Computed properties of HfV2MoN4 (P2/m)

The starting structure is that of MoN (P6_3/mmc), with 1/2 of the Mo replaced by V and 1/4 of the Mo replaced by Hf in one ordered arrangement.

The geometry is from PBE (VASP, 520 eV cutoff) under symmetry constraints. Values from the machine-learned potential SevenNet-l3i5 follow a separate relaxation.

Computing times, on virtual CPUs of a shared server
Method | k-points | One run
PBE (VASP) | 8×14×7 | 4.1 min on 2 CPUs
SevenNet-l3i5 | n/a | under 1 s on 1 CPU
One run is the wall time to compute the 8-atom cell from scratch, at fixed geometry with those k-points, plus any analysis of its bands, orbitals and charges, which differs between methods.

A machine-learned potential finds that this structure, once disturbed, distorts and gains at least 11 meV per atom. The density of states is a broadened average over interpolated bands, and can be 20% or more from the value at the Fermi level itself.

The crystal is monoclinic, P2/m (No. 10), with a = 4.963 Å, b = 2.887 Å, c = 5.557 Å, β = 90.1°. Its sites are N 2m (0.668, 0, 0.241), 2n (0.158, 1/2, 0.252); V 1c (0, 0, 1/2), 1e (1/2, 1/2, 0); Mo 1a (0, 0, 0); Hf 1h (1/2, 1/2, 1/2).

Property | PBE | SevenNet-l3i5
Formation energy (eV/atom) | −0.930 | −0.979
Volume per atom (Å³) | 9.95 | 9.97
Bulk modulus (GPa) | n/a | 258
Density of states at E_F (states/eV per atom) | 0.42 | n/a

It has no band gap in PBE, and the states at the Fermi level are mainly V d.

At 0 K, SevenNet-l3i5 finds it unstable, with imaginary vibration at the zone centre (down to 161i cm⁻¹).